Crystal record: Zr2NS (P4/mmm)

The starting structure is that of ZrN (Fm-3m), with 1/2 of the N replaced by S in one ordered arrangement.

Method
Structure relaxed by PBE in the program Quantum ESPRESSO. Relaxed separately: the machine-learned potential SevenNet-0.

Computing times, on virtual CPUs of a shared server
Method | k-points | One run
PBE (Quantum ESPRESSO) | 11×11×8 | 4.5 min on 1 CPU
MS2 (VASP) | 11×11×8 | not given
SevenNet-0 | n/a | under 1 s on 1 CPU
One run is the wall time to compute the 4-atom cell from scratch, at fixed geometry with those k-points, plus any analysis of its bands, orbitals and charges, which differs between methods.

A machine-learned potential finds that this structure, once disturbed, distorts and gains at least 93 meV per atom. The density of states is a broadened average over interpolated bands, and can be 20% or more from the value at the Fermi level itself. The formation energy's elemental references include the S8 molecule. The Fermi velocity is from interpolated bands, which at times puts it 10 to 20% too low.

Structure
{"space_group": "P4/mmm (No. 123)", "abc_angstrom": [3.489, 3.489, 4.941], "angles": [90, 90, 90], "sites": [["N", "1d", 0.5, 0.5, 0.5], ["S", "1a", 0, 0, 0], ["Zr", "1b", 0, 0, 0.5], ["Zr", "1c", 0.5, 0.5, 0]]}

Stability
At 0 K, SevenNet-0 finds it unstable, with imaginary vibration at the zone centre (down to 158i cm⁻¹).

Properties
Property | PBE | SevenNet-0
Formation energy (eV/atom) | −1.257 | −1.292
Volume per atom (Å³) | 15.04 | 14.88
Bulk modulus (GPa) | n/a | 191
Density of states at E_F (states/eV per atom) | 0.55 | n/a
Mean Fermi velocity (10⁵ m/s) | 7.8 | n/a

It has no band gap in PBE, and the states at the Fermi level are mainly Zr d.